Tetragonal K2AlGaSe4 from first principles

This crystal was built from AgGaSe2 (Cc) by replacing Ag by K, then replacing 50% of the Ga by Al in an ordered pattern.

The geometry is from r2SCAN (our DFT code, 500 eV cutoff) under symmetry constraints. Single-point runs followed with the hybrid HSE06 (VASP) and PBEsol+SOC (GPAW). Values from PBEsol (our DFT code) follow a separate relaxation.

Computing times, on virtual CPUs of a shared AMD EPYC server
Method | k-points | One run
r2SCAN (our DFT code) | 6×6×6 | 85 s on 1 CPU
PBEsol (our DFT code) | 6×6×6 | 45 s on 1 CPU
PBEsol+SOC (GPAW) | 6×6×6 | not given
LAK (VASP) | 6×6×6 | not given
MS-PBEl (VASP) | 6×6×6 | not given
HSE06 (VASP) | 4×4×4 | not given
DD-RSH-CAM (our DFT code) | 4×4×4 | 95 s on 2 CPUs
One run is the wall time to compute the 8-atom cell from scratch, at fixed geometry with those k-points, plus any analysis of its bands, orbitals and charges, which differs between methods. One run of DD-RSH-CAM (our DFT code) leaves out the run for its permittivity.

data_K2AlGaSe4
_symmetry_space_group_name_H-M 'I-4'
_symmetry_Int_Tables_number 82
_cell_length_a 7.245
_cell_length_b 7.245
_cell_length_c 8.765
_cell_angle_alpha 90
_cell_angle_beta 90
_cell_angle_gamma 90
loop_
_atom_site_label
_atom_site_fract_x
_atom_site_fract_y
_atom_site_fract_z
Al1 0 0 0
Ga1 0.5 0 0.25
Se1 0.2501 0.158 0.1218
K1 0 0.5 0.25
K2 0 0 0.5

K has 4 Se at 3.25 to 3.27 Å; Al has 4 Se at 2.39 Å; Ga has 4 Se at 2.42 Å.

Property | r2SCAN | HSE06 | PBEsol | PBEsol+SOC
Band gap (eV) | 2.84 | 3.23 | 2.18 | 2.15
Formation energy (eV/atom) | −1.196 | n/a | −0.990 | n/a
Volume per atom (Å³) | 28.75 | n/a | 28.16 | n/a
Mean static permittivity | 9.4 | n/a | 10.3 | n/a
Harmonic-mean electron mass (m_e) | 0.309 | n/a | 0.263 | 0.264
Harmonic-mean hole mass (m_e) | 0.71 | n/a | 0.60 | 0.60
Mean electronic permittivity | 4.60 | n/a | 5.18 | n/a

In r2SCAN the gap is direct; the valence edge is mainly Se p.

At 0 K, r2SCAN finds no imaginary vibration at the zone centre, though PBEsol finds almost no stiffness against one strain.